Monoclinic LiScSTe from first principles

LiScSTe was derived from CuGaSeTe (Cc) by replacing Cu by Li, then replacing Se by S, then replacing Ga by Sc.

Method
The geometry is from r2SCAN (our DFT code, 500 eV cutoff) under symmetry constraints. Single-point runs followed with the hybrid HSE06 (VASP). Values from PBEsol (our DFT code) and the machine-learned potential SevenNet-l3i5 follow a separate relaxation.

Computing times, on virtual CPUs of a shared AMD EPYC server
Method | k-points | One run
r2SCAN (our DFT code) | 5×5×5 | 77 s on 1 CPU
PBEsol (our DFT code) | 5×5×5 | 53 s on 1 CPU
r2SCAN+D3(BJ)-ATM (our DFT code) | 5×5×5 | 52 s on 1 CPU
HSE06 (VASP) | 3×3×3 | not given
r2SCAN0 (our DFT code) | 3×3×3 | 84 s on 1 CPU
SevenNet-l3i5 | n/a | under 1 s on 1 CPU
One run is the wall time to compute the 8-atom cell from scratch, at fixed geometry with those k-points, plus any analysis of its bands, orbitals and charges, which differs between methods.

Spin-orbit coupling is left out of the properties listed below, though the crystal holds Te. The formation energy's elemental references include the S8 molecule.

Structure
Monoclinic, Cc (No. 9), with a = 8.649 Å, b = 8.648 Å, c = 7.363 Å, β = 125.9°
Li 4a (0.261, 0.403, 0.499)
Sc 4a (0.215, 0.145, 0.001)
S 4a (0.365, 0.369, 0.250)
Te 4a (0.361, 0.126, 0.750)

Li has 2 S at 2.48 to 2.49 and 2 Te at 2.82 to 2.83 Å; Sc has 2 S at 2.46 and 2 Te at 2.78 to 2.79 Å.

Stability
At 0 K, r2SCAN finds no imaginary vibration at the zone centre.

Properties
Band gap (eV): r2SCAN gives 1.99, HSE06 gives 2.50, PBEsol gives 1.64
Formation energy (eV/atom): r2SCAN gives −1.521, PBEsol gives −1.276, SevenNet-l3i5 gives −1.336
Volume per atom (Å³): r2SCAN gives 27.88, PBEsol gives 26.96, SevenNet-l3i5 gives 28.40
Mean static permittivity: r2SCAN gives 8.1, PBEsol gives 8.8
Bulk modulus (GPa): PBEsol gives 31, SevenNet-l3i5 gives 30
Harmonic-mean electron mass (m_e): r2SCAN gives 1.186, PBEsol gives 1.156

In r2SCAN the gap is indirect; the valence edge is mainly Te p; the conduction edge is mainly Sc d. r2SCAN0 typically makes a semiconductor's gap 0.7 eV too wide. The hybrid r2SCAN0 in our DFT code disagrees on the band gap, giving 3.35 eV.